Crystal record: Cs2NaNi3F12 (C2/m)

The starting structure is that of Cs2LiCr3F12 (R-3m), with Cr replaced by Ni, and Li replaced by Na.

Method
VASP relaxed the atoms and the lattice in PBE+U, with PBE PAW potentials (F, Na_pv, Ni_pv, Cs_sv), a 520 eV cutoff, Gaussian smearing of 0.05 eV, U = 6.2 eV on Ni d and 4×4×4 k-points along the computed cell's own vectors. r2SCAN was run once at that geometry, with no U, from the same starting spins. The spins are collinear and spin–orbit coupling is left out, so no moment has an orbital part. An atom's moment is the part within a sphere round it, so the atoms' moments needn't add up to the cell's. In a test, such moments on V to Ni lay typically 0.2 to 0.4 μB from measured ordered moments. In a test, a search of spin orders like the one below ended with antiparallel spins for three in four known antiferromagnets, and with parallel ones for seven in eight ferromagnets.

Computing times, on virtual CPUs of a shared server
Method | k-points | Work | Runs | Total CPU time
PBE+U (VASP) | 4×4×4 | 1 cell of 18 atoms, relaxed | 19 | 33 h
r2SCAN (VASP) | 4×4×4 | 1 cell of 18 atoms, fixed geometry | 1 | 2.4 h
A total includes any relaxation, mostly from another method's geometry, and further runs for band edges, spin states, other properties or references, whose cells and meshes can differ.

The relaxed crystal lies within 0.1 Å of the higher symmetry R-3m. In a test of crystals so near a higher symmetry, about one in twenty had stopped over 1 meV per atom short of its minimum. The PBE+U formation energy is against the pure elements, each relaxed by the same method but with no U on Ni. It includes the fitted corrections of Wang et al. (2021) that the Materials Project uses: −0.462 eV for each F and −2.541 eV for each Ni. In a test on known compounds, such values lay typically 0.05 eV per atom from measured enthalpies, and over 0.18 in one case of ten. It doesn't show whether the crystal is stable against other compounds.

Results
Net spin moment of the 18-atom cell: PBE+U gives 1.00 μB, r2SCAN gives 1.00 μB
Formation energy: PBE+U gives −2.369 eV/atom
Volume: PBE+U gives 15.66 Å³ per atom

In PBE+U the state given has antiparallel spins that don't cancel, and a gap at the computed k-points. Its spins started with sizes of 1 μB on Ni. The crystal was first relaxed from a start with parallel spins, and one other pattern of signs was then tried at that geometry. That lay 4 meV per atom of Ni below the first state, so it was relaxed in its turn and is the one given. The first had parallel spins, with a net moment of 3.00 μB for this cell. So small a difference leaves the true order open. The same was done from high starting moments on Ni, which ended 2 meV per atom higher, with up to 2.3 μB on Ni. The relaxation kept the symmetry of the atoms and their starting spins. Any distortions of under 0.02 Å were then averaged out. The crystal started in the space group R-3m and ended in C2/m. That change may belong to this one state at 0 K, and need not be seen in a sample.

Structure
The crystal is monoclinic, C2/m (No. 12), with a = 12.670 Å, b = 7.362 Å, c = 7.340 Å, β = 124.6°. These and the sites are of the conventional cell, and the computed one has 18 atoms.

Element | Site | Position | Spin moment in PBE+U (μB) | Spin moment in r2SCAN (μB)
F | 8j | 0.1087, 0.1951, 0.6956 | 0.00 | 0.00
F | 8j | 0.1440, 0.2329, 0.0886 | −0.07 | −0.04
F | 4i | 0.0884, 0, 0.3761 | 0.06 | 0.04
F | 4i | 0.3035, 0, 0.0859 | 0.02 | 0.05
Na | 2a | 0, 0, 0 | 0.00 | 0.00
Ni | 4e | 1/4, 1/4, 0 | 1.08 | 0.92
Ni | 2c | 0, 0, 1/2 | −1.03 | −0.86
Cs | 4i | 0.3828, 0, 0.6158 | 0.00 | 0.00